Relaxed structures: C12H28NiP2Se4

Hydrostatic pressure was applied to C12H28NiP2Se4. The atoms and the lattice relaxed at each pressure.

C12H28NiP2Se4 (P21/c), relaxed in rVV10:
{"group": "P2_1/c", "cell": {"a": 9.223, "b": 10.699, "c": 12.798, "beta": 128.24}, "sites": [["C", "4e", 0.0809, 0.0963, 0.6893], ["C", "4e", 0.1189, 0.64, 0.8853], ["C", "4e", 0.2506, 0.5647, 0.0137], ["C", "4e", 0.4222, 0.6965, 0.8673], ["C", "4e", 0.4269, 0.6671, 0.4073], ["C", "4e", 0.4887, 0.6846, 0.7836], ["H", "4e", 0.0934, 0.5027, 0.2166], ["H", "4e", 0.119, 0.106, 0.6237], ["H", "4e", 0.129, 0.7406, 0.9079], ["H", "4e", 0.1781, 0.1508, 0.7801], ["H", "4e", 0.212, 0.5802, 0.0784], ["H", "4e", 0.2365, 0.0357, 0.4908], ["H", "4e", 0.337, 0.608, 0.3189], ["H", "4e", 0.3717, 0.2239, 0.6604], ["H", "4e", 0.385, 0.6565, 0.4706], ["H", "4e", 0.3964, 0.5912, 0.0699], ["H", "4e", 0.3985, 0.7375, 0.6906], ["H", "4e", 0.4312, 0.1316, 0.0373], ["H", "4e", 0.4892, 0.1392, 0.5419], ["H", "4e", 0.4915, 0.587, 0.7585], ["Ni", "2a", 0, 0, 0], ["P", "4e", 0.1892, 0.6249, 0.7782], ["Se", "4e", 0.0161, 0.1999, 0.9252], ["Se", "4e", 0.1846, 0.0728, 0.224]]}

C12H28NiP2Se4 (P21/c), at 1.5 GPa, relaxed in r2SCAN+rVV10:
{"group": "P2_1/c", "cell": {"a": 8.969, "b": 10.204, "c": 12.38, "beta": 128.24}, "sites": [["C", "4e", 0.0813, 0.0938, 0.6881], ["C", "4e", 0.1215, 0.6423, 0.8893], ["C", "4e", 0.2554, 0.5621, 0.0194], ["C", "4e", 0.4292, 0.6991, 0.8699], ["C", "4e", 0.4392, 0.659, 0.4132], ["C", "4e", 0.4916, 0.6858, 0.7804], ["H", "4e", 0.0882, 0.5096, 0.2136], ["H", "4e", 0.1218, 0.1028, 0.6217], ["H", "4e", 0.1307, 0.7468, 0.9134], ["H", "4e", 0.1821, 0.1482, 0.7827], ["H", "4e", 0.2181, 0.5787, 0.0871], ["H", "4e", 0.2362, 0.042, 0.4933], ["H", "4e", 0.3502, 0.5958, 0.3236], ["H", "4e", 0.3672, 0.2279, 0.6654], ["H", "4e", 0.3954, 0.7399, 0.6848], ["H", "4e", 0.3963, 0.6477, 0.4782], ["H", "4e", 0.4049, 0.5871, 0.076], ["H", "4e", 0.4143, 0.125, 0.0292], ["H", "4e", 0.4797, 0.1384, 0.5376], ["H", "4e", 0.494, 0.5841, 0.7547], ["Ni", "2a", 0, 0, 0], ["P", "4e", 0.1929, 0.6273, 0.7807], ["Se", "4e", 0.0156, 0.206, 0.9243], ["Se", "4e", 0.1871, 0.0762, 0.2268]]}

C12H28NiP2Se4 (P21/c), at 1.5 GPa, relaxed in rVV10:
{"group": "P2_1/c", "cell": {"a": 8.999, "b": 10.249, "c": 12.517, "beta": 128.33}, "sites": [["C", "4e", 0.0831, 0.0951, 0.6873], ["C", "4e", 0.1207, 0.6432, 0.891], ["C", "4e", 0.2549, 0.5633, 0.0207], ["C", "4e", 0.4313, 0.7027, 0.8728], ["C", "4e", 0.4407, 0.6558, 0.417], ["C", "4e", 0.4936, 0.6902, 0.7837], ["H", "4e", 0.0908, 0.5084, 0.213], ["H", "4e", 0.1255, 0.1043, 0.6224], ["H", "4e", 0.1298, 0.7478, 0.9151], ["H", "4e", 0.1833, 0.15, 0.7816], ["H", "4e", 0.217, 0.5796, 0.0877], ["H", "4e", 0.2369, 0.041, 0.4952], ["H", "4e", 0.352, 0.5915, 0.3283], ["H", "4e", 0.3644, 0.2321, 0.6622], ["H", "4e", 0.3964, 0.6453, 0.481], ["H", "4e", 0.3977, 0.7447, 0.6886], ["H", "4e", 0.4048, 0.5891, 0.0775], ["H", "4e", 0.4121, 0.1216, 0.0244], ["H", "4e", 0.4769, 0.1419, 0.5352], ["H", "4e", 0.4958, 0.5884, 0.7578], ["Ni", "2a", 0, 0, 0], ["P", "4e", 0.1931, 0.6293, 0.7829], ["Se", "4e", 0.0199, 0.207, 0.9238], ["Se", "4e", 0.1883, 0.0767, 0.2283]]}

C12H28NiP2Se4 (P21/c), at 3 GPa, relaxed in r2SCAN+rVV10:
{"group": "P2_1/c", "cell": {"a": 8.81, "b": 9.983, "c": 12.186, "beta": 128.47}, "sites": [["C", "4e", 0.0832, 0.0945, 0.6869], ["C", "4e", 0.123, 0.6455, 0.893], ["C", "4e", 0.2595, 0.562, 0.0241], ["C", "4e", 0.4338, 0.7033, 0.8705], ["C", "4e", 0.4459, 0.6512, 0.4139], ["C", "4e", 0.4912, 0.6868, 0.7764], ["H", "4e", 0.0876, 0.5107, 0.2129], ["H", "4e", 0.1251, 0.1016, 0.6199], ["H", "4e", 0.1324, 0.7481, 0.4186], ["H", "4e", 0.1871, 0.1498, 0.7833], ["H", "4e", 0.2245, 0.5792, 0.0943], ["H", "4e", 0.2359, 0.0438, 0.4958], ["H", "4e", 0.3562, 0.5865, 0.3226], ["H", "4e", 0.3674, 0.2322, 0.6734], ["H", "4e", 0.3878, 0.7379, 0.6771], ["H", "4e", 0.4021, 0.6381, 0.4797], ["H", "4e", 0.4041, 0.1175, 0.0269], ["H", "4e", 0.4124, 0.5855, 0.0807], ["H", "4e", 0.4713, 0.1423, 0.5346], ["H", "4e", 0.496, 0.582, 0.7538], ["Ni", "2a", 0, 0, 0], ["P", "4e", 0.1937, 0.6307, 0.7827], ["Se", "4e", 0.0217, 0.2097, 0.9254], ["Se", "4e", 0.1875, 0.0777, 0.2302]]}

C12H28NiP2Se4 (P21/c), at 3 GPa, relaxed in rVV10:
{"group": "P2_1/c", "cell": {"a": 8.847, "b": 10.037, "c": 12.316, "beta": 128.53}, "sites": [["C", "4e", 0.0842, 0.0957, 0.6853], ["C", "4e", 0.123, 0.6459, 0.8954], ["C", "4e", 0.2598, 0.5622, 0.0256], ["C", "4e", 0.4355, 0.7064, 0.8729], ["C", "4e", 0.4467, 0.6486, 0.4167], ["C", "4e", 0.4927, 0.6903, 0.7791], ["H", "4e", 0.0898, 0.5096, 0.2117], ["H", "4e", 0.1275, 0.1031, 0.6195], ["H", "4e", 0.1327, 0.7478, 0.4212], ["H", "4e", 0.1872, 0.1513, 0.7814], ["H", "4e", 0.2246, 0.5787, 0.0955], ["H", "4e", 0.2374, 0.0437, 0.4976], ["H", "4e", 0.3572, 0.5833, 0.3261], ["H", "4e", 0.3648, 0.2347, 0.6704], ["H", "4e", 0.3902, 0.7423, 0.6807], ["H", "4e", 0.4018, 0.6365, 0.4816], ["H", "4e", 0.4028, 0.1146, 0.0234], ["H", "4e", 0.413, 0.5863, 0.0824], ["H", "4e", 0.4691, 0.1453, 0.5327], ["H", "4e", 0.496, 0.5856, 0.7555], ["Ni", "2a", 0, 0, 0], ["P", "4e", 0.1942, 0.6322, 0.7849], ["Se", "4e", 0.0252, 0.2105, 0.925], ["Se", "4e", 0.1883, 0.0781, 0.2315]]}

C12H28NiP2Se4 (P21/c), at 4.5 GPa, relaxed in r2SCAN+rVV10:
{"group": "P2_1/c", "cell": {"a": 8.692, "b": 9.835, "c": 12.034, "beta": 128.7}, "sites": [["C", "4e", 0.085, 0.0951, 0.6862], ["C", "4e", 0.1239, 0.648, 0.8959], ["C", "4e", 0.2626, 0.5624, 0.0279], ["C", "4e", 0.4371, 0.7058, 0.8708], ["C", "4e", 0.4501, 0.6463, 0.414], ["C", "4e", 0.49, 0.6867, 0.7727], ["H", "4e", 0.0873, 0.5113, 0.2127], ["H", "4e", 0.1277, 0.1006, 0.6187], ["H", "4e", 0.1334, 0.7442, 0.4224], ["H", "4e", 0.1915, 0.1508, 0.7843], ["H", "4e", 0.2293, 0.5802, 0.1001], ["H", "4e", 0.236, 0.0446, 0.4981], ["H", "4e", 0.3589, 0.5809, 0.3212], ["H", "4e", 0.3698, 0.2359, 0.6812], ["H", "4e", 0.3793, 0.734, 0.6701], ["H", "4e", 0.3974, 0.1126, 0.026], ["H", "4e", 0.4059, 0.6325, 0.4806], ["H", "4e", 0.4181, 0.5849, 0.0847], ["H", "4e", 0.4649, 0.1448, 0.5325], ["H", "4e", 0.4985, 0.5798, 0.7536], ["Ni", "2a", 0, 0, 0], ["P", "4e", 0.1943, 0.633, 0.7841], ["Se", "4e", 0.0269, 0.2119, 0.9268], ["Se", "4e", 0.1868, 0.0788, 0.2328]]}

C12H28NiP2Se4 (P21/c), at 6 GPa, relaxed in r2SCAN+rVV10:
{"group": "P2_1/c", "cell": {"a": 8.591, "b": 9.729, "c": 11.905, "beta": 128.97}, "sites": [["C", "4e", 0.0871, 0.0959, 0.6852], ["C", "4e", 0.124, 0.6508, 0.8981], ["C", "4e", 0.2656, 0.5645, 0.0317], ["C", "4e", 0.4385, 0.7079, 0.8702], ["C", "4e", 0.4517, 0.6429, 0.4139], ["C", "4e", 0.4866, 0.6873, 0.7681], ["H", "4e", 0.0872, 0.5115, 0.2112], ["H", "4e", 0.1304, 0.1007, 0.6172], ["H", "4e", 0.1331, 0.7403, 0.4246], ["H", "4e", 0.1965, 0.1511, 0.7853], ["H", "4e", 0.2334, 0.5827, 0.1053], ["H", "4e", 0.2377, 0.0435, 0.5012], ["H", "4e", 0.3586, 0.5766, 0.3202], ["H", "4e", 0.3634, 0.7232, 0.6605], ["H", "4e", 0.3816, 0.2466, 0.6947], ["H", "4e", 0.3938, 0.1084, 0.0251], ["H", "4e", 0.4076, 0.6295, 0.4816], ["H", "4e", 0.4232, 0.587, 0.0886], ["H", "4e", 0.46, 0.1467, 0.5315], ["H", "4e", 0.4896, 0.0797, 0.7416], ["Ni", "2a", 0, 0, 0], ["P", "4e", 0.1934, 0.6349, 0.7849], ["Se", "4e", 0.0336, 0.2133, 0.9286], ["Se", "4e", 0.185, 0.0794, 0.235]]}

C12H28NiP2Se4 (P21/c), at 6 GPa, relaxed in rVV10:
{"group": "P2_1/c", "cell": {"a": 8.627, "b": 9.799, "c": 12.017, "beta": 128.99}, "sites": [["C", "4e", 0.0868, 0.0969, 0.6821], ["C", "4e", 0.1249, 0.6511, 0.901], ["C", "4e", 0.2678, 0.5649, 0.0338], ["C", "4e", 0.4391, 0.7104, 0.8713], ["C", "4e", 0.4508, 0.641, 0.415], ["C", "4e", 0.4867, 0.6902, 0.7692], ["H", "4e", 0.0884, 0.5104, 0.2086], ["H", "4e", 0.1301, 0.1021, 0.6145], ["H", "4e", 0.1347, 0.7403, 0.4278], ["H", "4e", 0.1961, 0.1523, 0.7817], ["H", "4e", 0.2361, 0.5819, 0.1076], ["H", "4e", 0.241, 0.0429, 0.5032], ["H", "4e", 0.3582, 0.5744, 0.3218], ["H", "4e", 0.3614, 0.723, 0.6611], ["H", "4e", 0.3842, 0.2481, 0.1959], ["H", "4e", 0.3943, 0.1062, 0.0228], ["H", "4e", 0.4046, 0.6284, 0.4813], ["H", "4e", 0.4253, 0.5882, 0.0901], ["H", "4e", 0.4584, 0.1497, 0.5307], ["H", "4e", 0.485, 0.0833, 0.7383], ["Ni", "2a", 0, 0, 0], ["P", "4e", 0.1932, 0.6359, 0.7866], ["Se", "4e", 0.0384, 0.2133, 0.9284], ["Se", "4e", 0.1842, 0.0802, 0.2361]]}
